Relaxed structures: InAlN2

One point defect at a time was put into InAlN2: In vacancy (site 1 of 3); N interstitial. The perfect cell has 36 atoms. Its lattice was held, and the atoms relaxed.

A neutral In vacancy (site 1 of 3) in InAlN2 (P3m1), 36-atom cell, spin-polarized, relaxed in PBE (VASP):
{"group": "P31m", "cell": {"a": 5.798, "c": 16.411}, "sites": [["Al", "1a", 0, 0, 0.8336], ["Al", "2b", "1/3", "2/3", 0.833], ["Al", "3c", 0, 0.6672, 0.6862], ["Al", "3c", 0, 0.6678, 0.9803], ["In", "1a", 0, 0, 0.5185], ["In", "2b", "1/3", "2/3", 0.1553], ["In", "2b", "1/3", "2/3", 0.5198], ["In", "3c", 0, 0.6743, 0.3349], ["N", "1a", 0, 0, 0.2821], ["N", "1a", 0, 0, 0.6545], ["N", "1a", 0, 0, 0.9496], ["N", "2b", "1/3", "2/3", 0.2852], ["N", "2b", "1/3", "2/3", 0.6554], ["N", "2b", "1/3", "2/3", 0.9482], ["N", "3c", 0, 0.6464, 0.0948], ["N", "3c", 0, 0.6652, 0.4682], ["N", "3c", 0, 0.6675, 0.8017]]}

A neutral N interstitial in InAlN2 (P3m1), 36-atom cell, spin-polarized, relaxed in PBE (VASP):
37
Lattice="0 5.7976 0 -5.0209 -2.8988 0 0 0 16.411" pbc="T T T"
N -1.674 1.022 1.623
N -3.32 3.874 1.589
N -0.029 3.874 1.589
In -5.013 -2.879 2.387
In -3.356 0.02 2.387
In -1.674 2.931 2.496
N -3.36 -0.029 4.56
N -5.008 2.87 4.56
N -1.674 2.879 4.668
In -3.373 -1.939 5.441
In -1.673 0.9 5.4
In -4.995 0.959 5.441
N -1.673 0.81 7.564
N -4.984 0.934 7.62
N -3.381 3.833 7.621
In -1.672 2.796 8.251
In -3.352 -0.052 8.518
In -5.014 2.847 8.518
N -1.672 2.303 10.36
N -3.439 -0.009 10.738
N -4.929 2.889 10.738
Al -1.674 0.656 11.285
N -1.674 3.325 11.299
Al -3.5 -1.785 11.412
Al -4.868 1.114 11.412
N -1.674 0.929 13.146
N -3.451 -1.817 13.276
N -4.919 1.082 13.276
Al -1.674 2.951 13.546
Al -3.336 0.07 13.803
Al -0.012 0.07 13.803
N -1.674 2.928 15.508
N -3.331 0.052 15.665
N -0.017 0.052 15.665
Al -3.323 -1.905 16.115
Al -0.026 3.893 16.115
Al -1.674 1.038 16.155
